Computed properties of SrHfCu2Sb4 (P4mm)

The starting structure is that of LaCuSb2 (P4/nmm), with La replaced by equal parts of Sr and Hf in one ordered arrangement.

Method
Structure relaxed by PBE in the program GPAW. Relaxed separately: the machine-learned potential PET-MAD-S 1.6.

Computing times, on virtual CPUs of a shared server
Method | k-points | One run
PBE (GPAW) | 9×9×4 | 2.4 min on 4 CPUs
rSCAN (VASP) | 9×9×4 | not given
PET-MAD-S 1.6 | n/a | under 1 s on 1 CPU
One run is the wall time to compute the 8-atom cell from scratch, at fixed geometry with those k-points, plus any analysis of its bands, orbitals and charges, which differs between methods.

The density of states is a broadened average over interpolated bands, and can be 20% or more from the value at the Fermi level itself.

Structure
The crystal is tetragonal (P4mm). Its primitive cell in JSON:
{"lattice_angstrom": [[4.2977, 0.0, 0.0], [0.0, -4.2977, 0.0], [0.0, 0.0, -10.2009]], "species": ["Cu", "Cu", "Sr", "Sb", "Sb", "Sb", "Sb", "Hf"], "fractional": [[0.5, 0.0, 0.5187], [0.0, 0.5, 0.5187], [0.0, 0.0, 0.241], [0.5, 0.0, 0.9666], [0.0, 0.5, 0.9666], [0.0, 0.0, 0.6754], [0.5, 0.5, 0.3684], [0.5, 0.5, 0.7446]]}

Stability
At 0 K, PET-MAD-S 1.6 finds it unstable against strain.

Properties
Property | Method and value
Formation energy (eV/atom) | PBE gives −0.364, PET-MAD-S 1.6 gives −0.434
Volume per atom (Å³) | PBE gives 23.55, PET-MAD-S 1.6 gives 23.02
Density of states at E_F (states/eV per atom) | PBE gives 0.38

It has no band gap in PBE.